Computed properties of Zr5NbB3C2 (C2/m)

Zr5NbB3C2 was derived from Zr5NbC5 (C2/m) by replacing 60% of the C by B in an ordered pattern.

How was it computed?
r2SCAN: meta-GGA DFT (our DFT code), gave the structure
HSE06: hybrid DFT (our DFT code), relaxed for itself
PBEsol: plane-wave DFT (our DFT code), relaxed for itself
MACE-MPA-0: machine-learned potential, relaxed for itself

Computing times, on virtual CPUs of a shared AMD EPYC server
Method | k-points | One run
r2SCAN (our DFT code) | 8×8×5 | 1.9 min on 1 CPU
r2SCAN (GPAW) | 8×8×5 | not given
PBEsol (our DFT code) | 8×8×5 | 70 s on 1 CPU
r2SCAN+SOC (our DFT code) | 8×8×5 | 4.9 min on 4 CPUs
HSE06 (our DFT code) | 8×8×5 | 74 s on 8 CPUs
HSE03 (our DFT code) | 8×8×5 | 59 s on 8 CPUs
MACE-MPA-0 | n/a | under 1 s on 1 CPU
One run is the wall time to compute the 11-atom cell from scratch, at fixed geometry with those k-points, plus any analysis of its bands, orbitals and charges, which differs between methods.

The formation energy's elemental references include diamond-cubic C. HSE06 tends to make a metal's bands too wide and its moments too large, so a GGA is often nearer to measurement. The density of states is a broadened average over interpolated bands, and can be 20% or more from the value at the Fermi level itself.

Where are the atoms?
The crystal is monoclinic, C2/m (No. 12), with a = 10.683 Å, b = 4.754 Å, c = 6.755 Å, β = 108.9°. Its sites are B 2d (0, 1/2, 1/2), 4i (0.1634, 0, 0.828); C 4i (0.1637, 0, 0.334); Zr 2a (0, 0, 0), 4i (0.3234, 0, 0.174), 4i (0.3291, 0, 0.654); Nb 2c (0, 0, 1/2).

What is known of its stability?
At 0 K, MACE-MPA-0 finds no imaginary vibration at the zone centre. Its r2SCAN energy of mixing from Zr5NbC5 and Zr5NbB5 in the C2/m structure is −36 meV/atom.

What does the calculation predict?
Method | Formation energy (eV/atom) | Volume per atom (Å³) | Bulk modulus (GPa) | Density of states within 0.4 eV of E_F (states/eV per atom)
r2SCAN | −0.710 | 14.75 | n/a | 0.35
HSE06 | −0.710 | 14.56 | n/a | 0.26
PBEsol | −0.632 | 14.34 | n/a | 0.41
MACE-MPA-0 | −0.595 | 14.79 | 181 | n/a

It has no band gap in r2SCAN. It has none in HSE06 or HSE03 either.